Tetragonal BaSrMnZn2As2O2 from first principles

The starting structure is a calculated one from the Open Quantum Materials Database.

We optimised the atoms and lattice with plane-wave r2SCAN in VASP, keeping the symmetry. We then ran BEEF-vdW (VASP) on the result. For comparison we relaxed it with PBEsol (VASP) and the machine-learned potential MACE-MPA-0.

Computing times, on virtual CPUs of a shared Intel Xeon server
Method | k-points | One run
r2SCAN (VASP) | 8×8×8 | not given
r2SCAN (GPAW) | 8×8×8 | 56 min on 8 CPUs
PBEsol (VASP) | 8×8×8 | not given
BEEF-vdW (VASP) | 8×8×8 | not given
HSE06 (VASP) | 5×5×5 | not given
MACE-MPA-0 | n/a | under 1 s on 1 CPU
PBEsol+DMFT (w2dynamics) | 8×8×8 | not given
One run is the wall time to compute the 9-atom cell from scratch, at fixed geometry with those k-points, plus any analysis of its bands, orbitals and charges, which differs between methods. DMFT's k-points and times are for primitive cells, which can have fewer atoms, and one run covers its bands and all the iterations of its loop.

The formation energy's elemental references include antiferromagnetic fcc Mn. BEEF-vdW is a GGA with nonlocal correlation for dispersion forces, fitted with surface chemistry in mind. The density of states is a broadened average over interpolated bands, and can be 20% or more from the value at the Fermi level itself. The spins were started parallel, and another order may lie lower. A review of the runs doubts the density of states from BEEF-vdW (VASP), as the average over energy may be far from the value at the Fermi level itself, and can even change the other way.

data_BaSrMnZn2As2O2
_symmetry_space_group_name_H-M 'I4mm'
_symmetry_Int_Tables_number 107
_cell_length_a 4.18
_cell_length_b 4.18
_cell_length_c 19.12
_cell_angle_alpha 90
_cell_angle_beta 90
_cell_angle_gamma 90
loop_
_atom_site_label
_atom_site_fract_x
_atom_site_fract_y
_atom_site_fract_z
O1 0 0.5 0.403
Mn1 0 0 0.3974
Zn1 0 0.5 0.1643
As1 0 0 0.5876
As2 0 0 0.2427
Sr1 0 0 0.8203
Ba1 0 0 0.9986

At 0 K, MACE-MPA-0 finds no imaginary vibration in a supercell of 36 atoms.

Property | Method and value
Formation energy (eV/atom) | r2SCAN gives −1.586, PBEsol gives −1.337
Spin moment per atom (μB) | r2SCAN gives 0.54, PBEsol gives 0.50, BEEF-vdW gives 0.54
Volume per atom (Å³) | r2SCAN gives 18.56, PBEsol gives 17.80, MACE-MPA-0 gives 18.89
Bulk modulus (GPa) | MACE-MPA-0 gives 66
Density of states at E_F (states/eV per atom) | r2SCAN gives 0.06, PBEsol gives 0.36, BEEF-vdW gives 0.23

It has no band gap in r2SCAN. Dynamical mean-field theory (PBEsol+DMFT in w2dynamics; U = 6.8 eV and J = 0.76 eV on Mn d; a static U of 2 eV on As p and 8 eV on O p) describes the paramagnet at 600 K. Such results depend on U and J, and a gap is typically 0.6 eV off. The paramagnet is an insulator, whose states are 10% Mn d just below the gap and 0% just above. It has a gap of about 0.7 eV and unscreened d moments of up to 4.7 μB.